Computed properties of Ti2Ru4Ni2Al3Si (I4mm)

Ti2Ru4Ni2Al3Si was modelled from TiRu2NiAl2 (P4mm; itself made from RuAl by substitution) by replacing 25% of the Al by Si in an ordered pattern.

Method
VASP relaxed the cell in r2SCAN, with PBE PAW potentials (Al, Si, Ti_sv, Ni, Ru_pv), a 450 eV cutoff, Gaussian smearing of 0.1 eV. A copy was also relaxed with PBEsol (Quantum ESPRESSO) and the machine-learned potential PET-OMat-S.

Computing times, on virtual CPUs of a shared Intel Xeon server
Method | k-points | One run
r2SCAN (VASP) | 7×7×7 | not given
r2SCAN (GPAW) | 7×7×7 | 18 min on 8 CPUs
PBEsol (Quantum ESPRESSO) | 7×7×7 | not given
PET-OMat-S | n/a | under 1 s on 1 CPU
PBEsol+DMFT (w2dynamics) | 8×8×8 | not given
One run is the wall time to compute the 12-atom cell from scratch, at fixed geometry with those k-points, plus any analysis of its bands, orbitals and charges, which differs between methods. DMFT's k-points and times are for primitive cells, which can have fewer atoms, and one run covers its bands and all the iterations of its loop.

The properties listed below are for a state with no moment on Ni. The density of states is a broadened average over interpolated bands, and can be 20% or more from the value at the Fermi level itself.

Structure
{"space_group": "I4mm (No. 107)", "abc_angstrom": [4.269, 4.269, 17.283], "angles": [90, 90, 90], "sites": [["Si", "2a", 0, 0, 0.997], ["Al", "2a", 0, 0, 0.5012], ["Al", "2a", 0, 0, 0.3368], ["Al", "2a", 0, 0, 0.8357], ["Ti", "2a", 0, 0, 0.1633], ["Ti", "2a", 0, 0, 0.6667], ["Ni", "4b", 0, 0.5, 0.0802], ["Ru", "4b", 0, 0.5, 0.2465], ["Ru", "4b", 0, 0.5, 0.423]]}

Stability
At 0 K, PET-OMat-S finds no imaginary vibration in a supercell of 48 atoms. Its r2SCAN energy of mixing from TiRu2NiAl2 and TiRu2NiSi2 in the P4mm structure is −25 meV/atom.

Properties
Formation energy (eV/atom): r2SCAN gives −0.732, PBEsol gives −0.679, PET-OMat-S gives −0.674
Volume per atom (Å³): r2SCAN gives 13.13, PBEsol gives 12.98, PET-OMat-S gives 13.38
Bulk modulus (GPa): PET-OMat-S gives 191
Density of states within 0.4 eV of E_F (states/eV per atom): r2SCAN gives 0.32, PBEsol gives 0.37

It has no band gap in r2SCAN, and the states at the Fermi level are mainly Ru d and Ni d. Dynamical mean-field theory (PBEsol+DMFT in w2dynamics; U = 8.5 eV and J = 0.93 eV on Ni d; U = 4.7 eV and J = 0.62 eV on Ru d; U = 3.7 eV and J = 0.57 eV on Ti d) describes the paramagnet at 600 K. Such results depend on U and J. The paramagnet is a Fermi liquid. It has a mass enhancement of 1.1 and no large unscreened d moment.